Sc5In2N7 (R-3m)

The starting structure is that of ScN (Fm-3m), with 2/7 of the Sc replaced by In in one ordered arrangement.

How was it computed?
PBE: plane-wave DFT (VASP), gave the structure
PET-OMat-S: machine-learned potential, relaxed for itself
r2SCAN+rVV10: meta-GGA DFT (VASP), at the PBE geometry
LDA: all-electron DFT (FLEUR), at the PBE geometry

Computing times, on virtual CPUs of a shared server
Method | k-points | One run
PBE (VASP) | 12×12×12 | not given
LDA (FLEUR) | 12×12×12 | 14 min on 8 CPUs
r2SCAN+rVV10 (VASP) | 12×12×12 | not given
PET-OMat-S | n/a | under 1 s on 1 CPU
One run is the wall time to compute the 14-atom cell from scratch, at fixed geometry with those k-points, plus any analysis of its bands, orbitals and charges, which differs between methods.

Where are the atoms?
The crystal is trigonal (R-3m). Its primitive cell in POSCAR format:
Sc5In2N7
1.0
-3.2381 0 0
1.6191 -2.8043 0
1.6191 0.9348 18.4332
N Sc In
7 5 2
Direct
0.7136 0.3568 0.0704
0.2864 0.6432 0.9296
0.8592 0.9296 0.7889
0.4336 0.2168 0.6504
0 0.5 0.5
0.5664 0.7832 0.3496
0.1408 0.0704 0.2111
0.4272 0.7136 0.1407
0 0 0
0.5728 0.2864 0.8593
0.1455 0.5727 0.7182
0.8545 0.4273 0.2818
0.7167 0.8583 0.575
0.2833 0.1417 0.425

Sc has 6 N at 2.25 to 2.28 Å; In has 6 N at 2.33 Å.

What does the calculation predict?
Band gap (eV): PBE gives 0.39, r2SCAN+rVV10 gives 0.76, LDA gives 0.29
Formation energy (eV/atom): PBE gives −1.265, PET-OMat-S gives −1.320
Volume per atom (Å³): PBE gives 11.96, PET-OMat-S gives 11.95
Bulk modulus (GPa): PET-OMat-S gives 186
Harmonic-mean electron mass (m_e): PBE gives 0.344
Harmonic-mean hole mass (m_e): PBE gives 0.41

In PBE the gap is indirect; the valence edge is mainly N p; the conduction edge is mainly Sc d.

What is known of its stability?
At 0 K, PET-OMat-S finds no imaginary vibration in a supercell of 56 atoms.